Tetragonal Mo2Al2Cu from first principles

This crystal was modelled from Mo2Ag2Cu (Fmm2; itself made from Ag by substitution) by replacing Ag by Al.

Structure relaxed by PBE in the program VASP. Relaxed separately: the machine-learned potential SevenNet-0 and r2SCAN (our DFT code).

Computing times, on virtual CPUs of a shared Intel Xeon (Granite Rapids) server
Method | k-points | One run
PBE (VASP) | 13×13×13 | not given
r2SCAN (our DFT code) | 13×13×13 | 95 s on 2 CPUs
SevenNet-0 | n/a | under 1 s on 1 CPU
One run is the wall time to compute the 5-atom cell from scratch, at fixed geometry with those k-points, plus any analysis of its bands, orbitals and charges, which differs between methods.

A machine-learned potential finds that this structure, once disturbed, distorts and gains at least 9 meV per atom. The density of states is a broadened average over interpolated bands, and can be 20% or more from the value at the Fermi level itself.

Property | Method and value
Formation energy (eV/atom) | PBE gives −0.034, SevenNet-0 gives −0.158, r2SCAN gives −0.051
Volume per atom (Å³) | PBE gives 14.68, SevenNet-0 gives 14.82, r2SCAN gives 14.39
Density of states at E_F (states/eV per atom) | PBE gives 0.66, r2SCAN gives 0.58

It has no band gap in PBE, and the states at the Fermi level are mainly Mo d.

At 0 K, SevenNet-0 finds almost no stiffness against one strain.

Tetragonal, I4mm (No. 107), with a = 2.713 Å, c = 19.938 Å
Cu 2a (0, 0, 0.9959)
Mo 2a (0, 0, 0.8033), 2a (0, 0, 0.5957)
Al 2a (0, 0, 0.4068), 2a (0, 0, 0.1984)